Relaxed structures: Zr3Pt

In Zr3Pt, every Zr atom was replaced by Mn or Hf. Each began in the structure of Zr3Pt, and the atoms and the lattice relaxed within its symmetry.

Zr3Pt (P63/mmc), unstable to distortion according to a learned potential, relaxed in PBEsol (GPAW):
{"group": "P6_3/mmc", "cell": {"a": 5.993, "c": 5.035}, "sites": [["Pt", "2d", "1/3", "2/3", 0.75], ["Zr", "6h", 0.1735, 0.3469, 0.25]]}

Hf3Pt (P63/mmc), unstable to distortion according to a learned potential, relaxed in PBEsol (GPAW):
{"group": "P6_3/mmc", "cell": {"a": 5.931, "c": 5.056}, "sites": [["Hf", "6h", 0.1716, 0.3432, 0.25], ["Pt", "2d", "1/3", "2/3", 0.75]]}
